Relaxed structures: W2TiSi2C5

In W2TiSi2C5, every W atom was replaced by V or Mo. Each began in the structure of W2TiSi2C5, and the atoms and the lattice relaxed within its symmetry.

W2TiSi2C5 (P3m1), relaxed in PBEsol (VASP):
{"group": "P3m1", "cell": {"a": 3.128, "c": 13.932}, "sites": [["C", "1a", 0, 0, 0.3442], ["C", "1b", "1/3", "2/3", 0.5606], ["C", "1b", "1/3", "2/3", 0.9556], ["C", "1c", "2/3", "1/3", 0.1361], ["C", "1c", "2/3", "1/3", 0.7408], ["Si", "1c", "2/3", "1/3", 0.0021], ["Si", "1c", "2/3", "1/3", 0.6003], ["Ti", "1a", 0, 0, 0.1947], ["W", "1b", "1/3", "2/3", 0.4085], ["W", "1b", "1/3", "2/3", 0.807]]}

V2TiSi2C5 (P3m1), relaxed in r2SCAN (VASP):
{"group": "P3m1", "cell": {"a": 3.151, "c": 13.176}, "sites": [["C", "1a", 0, 0, 0.3587], ["C", "1b", "1/3", "2/3", 0.563], ["C", "1b", "1/3", "2/3", 0.9472], ["C", "1c", "2/3", "1/3", 0.1352], ["C", "1c", "2/3", "1/3", 0.748], ["Si", "1c", "2/3", "1/3", 0.6008], ["Si", "1c", "2/3", "1/3", 0.9941], ["Ti", "1a", 0, 0, 0.1995], ["V", "1b", "1/3", "2/3", 0.4055], ["V", "1b", "1/3", "2/3", 0.798]]}

V2TiSi2C5 (P3m1), relaxed in PBEsol (VASP):
{"group": "P3m1", "cell": {"a": 3.138, "c": 13.115}, "sites": [["C", "1a", 0, 0, 0.359], ["C", "1b", "1/3", "2/3", 0.5623], ["C", "1b", "1/3", "2/3", 0.9466], ["C", "1c", "2/3", "1/3", 0.136], ["C", "1c", "2/3", "1/3", 0.7482], ["Si", "1c", "2/3", "1/3", 0.6002], ["Si", "1c", "2/3", "1/3", 0.9939], ["Ti", "1a", 0, 0, 0.2004], ["V", "1b", "1/3", "2/3", 0.4056], ["V", "1b", "1/3", "2/3", 0.7978]]}

Mo2TiSi2C5 (P3m1), relaxed in r2SCAN (VASP):
{"group": "P3m1", "cell": {"a": 3.15, "c": 13.877}, "sites": [["C", "1a", 0, 0, 0.3456], ["C", "1b", "1/3", "2/3", 0.5625], ["C", "1b", "1/3", "2/3", 0.9556], ["C", "1c", "2/3", "1/3", 0.1358], ["C", "1c", "2/3", "1/3", 0.7411], ["Mo", "1b", "1/3", "2/3", 0.4078], ["Mo", "1b", "1/3", "2/3", 0.8054], ["Si", "1c", "2/3", "1/3", 0.001], ["Si", "1c", "2/3", "1/3", 0.6008], ["Ti", "1a", 0, 0, 0.1942]]}

Mo2TiSi2C5 (P3m1), relaxed in PBEsol (VASP):
{"group": "P3m1", "cell": {"a": 3.13, "c": 13.861}, "sites": [["C", "1a", 0, 0, 0.3452], ["C", "1b", "1/3", "2/3", 0.5612], ["C", "1b", "1/3", "2/3", 0.9552], ["C", "1c", "2/3", "1/3", 0.1362], ["C", "1c", "2/3", "1/3", 0.741], ["Mo", "1b", "1/3", "2/3", 0.4083], ["Mo", "1b", "1/3", "2/3", 0.8063], ["Si", "1c", "2/3", "1/3", 0.0012], ["Si", "1c", "2/3", "1/3", 0.6005], ["Ti", "1a", 0, 0, 0.1949]]}

V2TiSi2C5 (P3m1), held on the lattice of W2TiSi2C5, spin-polarized, relaxed in r2SCAN (VASP):
{"group": "P3m1", "cell": {"a": 3.145, "c": 13.942}, "sites": [["C", "1a", 0, 0, 0.3569], ["C", "1b", "1/3", "2/3", 0.561], ["C", "1b", "1/3", "2/3", 0.9494], ["C", "1c", "2/3", "1/3", 0.1341], ["C", "1c", "2/3", "1/3", 0.7458], ["Si", "1c", "2/3", "1/3", 0.6013], ["Si", "1c", "2/3", "1/3", 0.9953], ["Ti", "1a", 0, 0, 0.1986], ["V", "1b", "1/3", "2/3", 0.4066], ["V", "1b", "1/3", "2/3", 0.8011]]}

V2TiSi2C5 (P3m1), held on the lattice of W2TiSi2C5, spin-polarized, relaxed in PBEsol (VASP):
{"group": "P3m1", "cell": {"a": 3.128, "c": 13.932}, "sites": [["C", "1a", 0, 0, 0.3566], ["C", "1b", "1/3", "2/3", 0.5604], ["C", "1b", "1/3", "2/3", 0.9482], ["C", "1c", "2/3", "1/3", 0.1342], ["C", "1c", "2/3", "1/3", 0.7471], ["Si", "1c", "2/3", "1/3", 0.6008], ["Si", "1c", "2/3", "1/3", 0.9951], ["Ti", "1a", 0, 0, 0.1993], ["V", "1b", "1/3", "2/3", 0.4067], ["V", "1b", "1/3", "2/3", 0.8016]]}
